Relaxed structures: In2SbCl

A uniaxial stress strained In2SbCl along [010]. Positive strain is tensile. Indices refer to the conventional cell of the ordered crystal (Pmn21). The atoms and the rest of the lattice relaxed, so that the only stress is the imposed one.

In2SbCl (Pmn21), relaxed in PBEsol:
{"group": "Pmn2_1", "cell": {"a": 4.522, "b": 9.245, "c": 5.496}, "sites": [["Cl", "2a", 0, 0.0138, 0.3642], ["In", "2a", 0, 0.5937, 0.0781], ["In", "2a", 0, 0.8169, 0.7009], ["Sb", "2a", 0, 0.3197, 0.8569]]}

In2SbCl (Pmn21), -2% uniaxial strain along [010], relaxed in PBEsol:
{"group": "Pmn2_1", "cell": {"a": 4.531, "b": 9.061, "c": 5.545}, "sites": [["Cl", "2a", 0, 0.0148, 0.3634], ["In", "2a", 0, 0.5938, 0.0811], ["In", "2a", 0, 0.8154, 0.6995], ["Sb", "2a", 0, 0.3167, 0.856]]}

In2SbCl (Pmn21), -1% uniaxial strain along [010], relaxed in PBEsol:
{"group": "Pmn2_1", "cell": {"a": 4.526, "b": 9.154, "c": 5.52}, "sites": [["Cl", "2a", 0, 0.0143, 0.3638], ["In", "2a", 0, 0.5938, 0.0795], ["In", "2a", 0, 0.8161, 0.7002], ["Sb", "2a", 0, 0.3182, 0.8565]]}

In2SbCl (Pmn21), +1% uniaxial strain along [010], relaxed in PBEsol:
{"group": "Pmn2_1", "cell": {"a": 4.517, "b": 9.338, "c": 5.474}, "sites": [["Cl", "2a", 0, 0.0133, 0.3643], ["In", "2a", 0, 0.5935, 0.0767], ["In", "2a", 0, 0.8177, 0.7018], ["Sb", "2a", 0, 0.3211, 0.8572]]}

In2SbCl (Pmn21), +2% uniaxial strain along [010], relaxed in PBEsol:
{"group": "Pmn2_1", "cell": {"a": 4.513, "b": 9.431, "c": 5.452}, "sites": [["Cl", "2a", 0, 0.013, 0.3645], ["In", "2a", 0, 0.5932, 0.0754], ["In", "2a", 0, 0.8186, 0.7029], ["Sb", "2a", 0, 0.3225, 0.8572]]}

In2SbCl (Pmn21), +2% uniaxial strain along [010], other dimensions held, relaxed in PBEsol:
{"group": "Pmn2_1", "cell": {"a": 4.522, "b": 9.431, "c": 5.496}, "sites": [["Cl", "2a", 0, 0.0139, 0.3678], ["In", "2a", 0, 0.5934, 0.0751], ["In", "2a", 0, 0.8183, 0.7014], ["Sb", "2a", 0, 0.3231, 0.8557]]}
